Relaxed structures: Zn2SiO4

A uniaxial stress strained Zn2SiO4 along [001]. Positive strain is tensile. Indices refer to the conventional cell of the ordered crystal (I-42d). The atoms and the rest of the lattice relaxed, so that the only stress is the imposed one.

Zn2SiO4 (I-42d), relaxed in PBE (SIESTA):
{"group": "I-42d", "cell": {"a": 7.105, "c": 6.467}, "sites": [["O", "16e", 0.0049, 0.6975, 0.8888], ["Si", "4b", 0, 0, 0.5], ["Zn", "8d", 0.1684, 0.25, 0.125]]}

Zn2SiO4 (I-42d), +1.2% uniaxial strain along [001], relaxed in PBEsol (VASP):
{"group": "I-42d", "cell": {"a": 6.998, "c": 6.515}, "sites": [["O", "16e", 0.014, 0.6948, 0.8916], ["Si", "4b", 0, 0, 0.5], ["Zn", "8d", 0.1551, 0.25, 0.125]]}

Zn2SiO4 (I-42d), +1.2% uniaxial strain along [001], relaxed in PBE (SIESTA):
{"group": "I-42d", "cell": {"a": 7.07, "c": 6.542}, "sites": [["O", "16e", 0.0031, 0.6983, 0.8878], ["Si", "4b", 0, 0, 0.5], ["Zn", "8d", 0.1677, 0.25, 0.125]]}

Zn2SiO4 (I-42d), +2.4% uniaxial strain along [001], relaxed in PBEsol (VASP):
{"group": "I-42d", "cell": {"a": 6.963, "c": 6.593}, "sites": [["O", "16e", 0.0126, 0.6955, 0.8907], ["Si", "4b", 0, 0, 0.5], ["Zn", "8d", 0.1536, 0.25, 0.125]]}

Zn2SiO4 (I-42d), +2.4% uniaxial strain along [001], relaxed in PBE (SIESTA):
{"group": "I-42d", "cell": {"a": 7.033, "c": 6.619}, "sites": [["O", "16e", 0.0015, 0.6991, 0.8869], ["Si", "4b", 0, 0, 0.5], ["Zn", "8d", 0.1664, 0.25, 0.125]]}

Zn2SiO4 (I-42d), +3.6% uniaxial strain along [001], relaxed in PBEsol (VASP):
{"group": "I-42d", "cell": {"a": 6.926, "c": 6.67}, "sites": [["O", "16e", 0.0112, 0.6963, 0.8899], ["Si", "4b", 0, 0, 0.5], ["Zn", "8d", 0.152, 0.25, 0.125]]}

Zn2SiO4 (I-42d), +3.6% uniaxial strain along [001], relaxed in PBE (SIESTA):
{"group": "I-42d", "cell": {"a": 6.994, "c": 6.697}, "sites": [["O", "16e", 0.0003, 0.6998, 0.8861], ["Si", "4b", 0, 0, 0.5], ["Zn", "8d", 0.1646, 0.25, 0.125]]}

Zn2SiO4 (I-42d), +3.6% uniaxial strain along [001], other dimensions held, relaxed in PBEsol (VASP):
{"group": "I-42d", "cell": {"a": 7.033, "c": 6.67}, "sites": [["O", "16e", 0.0151, 0.6932, 0.8917], ["Si", "4b", 0, 0, 0.5], ["Zn", "8d", 0.1522, 0.25, 0.125]]}

Zn2SiO4 (I-42d), +3.6% uniaxial strain along [001], other dimensions held, relaxed in PBE (SIESTA):
{"group": "I-42d", "cell": {"a": 7.106, "c": 6.697}, "sites": [["O", "16e", 0.0064, 0.696, 0.8891], ["Si", "4b", 0, 0, 0.5], ["Zn", "8d", 0.1631, 0.25, 0.125]]}
